Crystal record: SnGeSSe (Pmc21)

The starting structure is that of SnGeSe2 (Pmc2_1), with half of the Se replaced by S in one ordered arrangement.

Structure relaxed by rev-vdW-DF2 in the program VASP. Also run on that structure: the hybrid HSE06@PBE (GPAW) and GLLB-SC (GPAW).

Computing times, on virtual CPUs of a shared server
Method | k-points | One run
rev-vdW-DF2 (VASP) | 7×6×3 | not given
GLLB-SC (GPAW) | 7×6×3 | 2.4 min on 2 CPUs
HSE06@PBE (GPAW) | 4×3×2 | 2.6 min on 2 CPUs
One run is the wall time to compute the 8-atom cell from scratch, at fixed geometry with those k-points, plus any analysis of its bands, orbitals and charges, which differs between methods.

The HSE06@PBE k-mesh misses a band edge, which was reached by a step of 0.47 eV along the rev-vdW-DF2 bands. The formation energy's elemental references include the S8 molecule. In rev-vdW-DF2, the conduction edge lies off the points of symmetry and was only roughly located, which at times puts the electron mass 10% or more off.

The crystal is orthorhombic (Pmc21). Its primitive cell in extended XYZ format, in Å:
8
Lattice="3.9142 0 0 0 4.4945 0 0 0 10.9881" pbc="T T T"
S 1.957 1.116 1.589
S 1.957 3.378 7.083
Ge 0 0.429 6.812
Ge 0 4.065 1.318
Se 0 1.002 9.327
Se 0 3.492 3.832
Sn 1.957 1.572 4.249
Sn 1.957 2.923 9.743

Sn has 1 S at 2.70 and 2 Se at 2.77 Å; Ge has 2 S at 2.51 and 1 Se at 2.58 Å.

Band gap (eV): rev-vdW-DF2 gives 0.47, HSE06@PBE gives 0.95, GLLB-SC gives 0.80
Formation energy (eV/atom): rev-vdW-DF2 gives −0.406
Volume per atom (Å³): rev-vdW-DF2 gives 24.16
Harmonic-mean electron mass (m_e): rev-vdW-DF2 gives 0.287, GLLB-SC gives 0.331
Harmonic-mean hole mass (m_e): rev-vdW-DF2 gives 0.35, GLLB-SC gives 0.27

In rev-vdW-DF2 the gap is indirect; the valence edge is mainly Se p and Sn s.